Relaxed structures: HfZrGeSiO8

Biaxial strain was applied to HfZrGeSiO8 in the (001) plane. Positive strain is tensile. Indices refer to the conventional cell of the ordered crystal (I-4). The atoms and the rest of the lattice relaxed, so that the only stress is the imposed one.

HfZrGeSiO8 (I-4), -1.6% biaxial strain in the (001) plane, relaxed in PBE:
{"group": "I-4", "cell": {"a": 4.759, "c": 10.798}, "sites": [["Ge", "2d", 0, 0.5, 0.75], ["Hf", "2c", 0, 0.5, 0.25], ["O", "8g", 0.1671, 0.7492, 0.078], ["O", "8g", 0.1706, 0.2237, 0.6694], ["Si", "2a", 0, 0, 0], ["Zr", "2b", 0, 0, 0.5]]}

HfZrGeSiO8 (I-4), -0.8% biaxial strain in the (001) plane, relaxed in PBE:
{"group": "I-4", "cell": {"a": 4.798, "c": 10.714}, "sites": [["Ge", "2d", 0, 0.5, 0.75], ["Hf", "2c", 0, 0.5, 0.25], ["O", "8g", 0.166, 0.7491, 0.0781], ["O", "8g", 0.1698, 0.2234, 0.6695], ["Si", "2a", 0, 0, 0], ["Zr", "2b", 0, 0, 0.5]]}

HfZrGeSiO8 (I-4), +0.8% biaxial strain in the (001) plane, relaxed in PBE:
{"group": "I-4", "cell": {"a": 4.875, "c": 10.559}, "sites": [["Ge", "2d", 0, 0.5, 0.75], ["Hf", "2c", 0, 0.5, 0.25], ["O", "8g", 0.1634, 0.7488, 0.0783], ["O", "8g", 0.1678, 0.2229, 0.6696], ["Si", "2a", 0, 0, 0], ["Zr", "2b", 0, 0, 0.5]]}

HfZrGeSiO8 (I-4), +1.6% biaxial strain in the (001) plane, relaxed in PBE:
{"group": "I-4", "cell": {"a": 4.914, "c": 10.485}, "sites": [["Ge", "2d", 0, 0.5, 0.75], ["Hf", "2c", 0, 0.5, 0.25], ["O", "8g", 0.1617, 0.7486, 0.0784], ["O", "8g", 0.1665, 0.2227, 0.6696], ["Si", "2a", 0, 0, 0], ["Zr", "2b", 0, 0, 0.5]]}

HfZrGeSiO8 (I-4), +1.6% biaxial strain in the (001) plane, other dimensions held, relaxed in PBE:
{"group": "I-4", "cell": {"a": 4.914, "c": 10.635}, "sites": [["Ge", "2d", 0, 0.5, 0.75], ["Hf", "2c", 0, 0.5, 0.25], ["O", "8g", 0.1631, 0.7487, 0.0774], ["O", "8g", 0.1675, 0.2225, 0.6704], ["Si", "2a", 0, 0, 0], ["Zr", "2b", 0, 0, 0.5]]}
